Tetragonal Co4Ag2AlSn from first principles

Co4Ag2AlSn was modelled from Co2CuAl (P2/m; itself made from Al by substitution) by replacing Cu by Ag, then making a 1 + 1 superlattice of Al and Sn (001) planes.

Method
We optimised the atoms and lattice with plane-wave PBEsol in VASP, keeping the symmetry. We then ran the hybrid HSE06 (our DFT code) on the result.

Computing times, on virtual CPUs of a shared AMD EPYC server
Method | k-points | One run
PBEsol (VASP) | 10×10×5 | not given
r2SCAN (our DFT code) | 10×10×5 | 67 s on 1 CPU
MS0 (VASP) | 10×10×5 | not given
HSE06 (our DFT code) | 10×10×5 | 53 s on 16 CPUs
PBEsol+DMFT (w2dynamics) | 8×8×6 | not given
One run is the wall time to compute the 8-atom cell from scratch, at fixed geometry with those k-points, plus any analysis of its bands, orbitals and charges, which differs between methods. DMFT's k-points and times are for primitive cells, which can have fewer atoms, and one run covers its bands and all the iterations of its loop.

The cell's proportions changed by 34% as it relaxed. The anisotropy is the energy with the spins across an axis, as a mean over such directions, less that with them along it. Here that axis is the crystal's main axis of symmetry. It is the spin-orbit part alone, with no dipolar or shape energy, for a perfectly ordered crystal at 0 K, from the magnetic force theorem on a finer k-mesh than the one listed (in the first method, 16×16×11). In tests on 17 metals, PBEsol gave the measured sign for 16, but came within a factor of two for only 10. HSE06 tends to make a metal's bands too wide and its moments too large, so a GGA is often nearer to measurement. Bulk Co4Ag2AlSn (1 + 1 superlattice) was computed with parallel spins. At its relaxed geometry under PBEsol, the lower of two antiparallel starts ends within 15 meV per magnetic atom, so the true order is left open.

Properties
Formation energy (eV/atom): PBEsol gives 0.123
Spin moment per atom (μB): PBEsol gives 0.48, HSE06 gives 0.83
Volume per atom (Å³): PBEsol gives 13.27
Magnetocrystalline anisotropy (positive for an easy axis), in meV/atom: PBEsol gives 0.038

It has no band gap in PBEsol, and the states at the Fermi level are mainly Co d. It has none in HSE06 either. Dynamical mean-field theory (PBEsol+DMFT in w2dynamics; U = 7.3 eV and J = 0.88 eV on Co d) describes the paramagnet at 600 K. Such results depend on U and J. The paramagnet is a Fermi liquid. It has a mass enhancement of 2.0 and no large unscreened d moment.

Stability
At 0 K, PBEsol finds no imaginary vibration at the zone centre, though the machine-learned potential MACE-MPA-0 finds it unstable, with imaginary vibration in a supercell of 64 atoms (down to 56i cm⁻¹). In PBEsol it is unstable against its elements.

Structure
The crystal is tetragonal (P4/mmm). Its primitive cell in POSCAR format:
Co4Ag2AlSn
1.0
4.1637 0 0
0 4.1637 0
0 0 6.1229
Sn Al Co Ag
1 1 4 2
Direct
0 0 0
0 0 0.5
0.5 0 0.2636
0.5 0 0.7364
0 0.5 0.2636
0 0.5 0.7364
0.5 0.5 0
0.5 0.5 0.5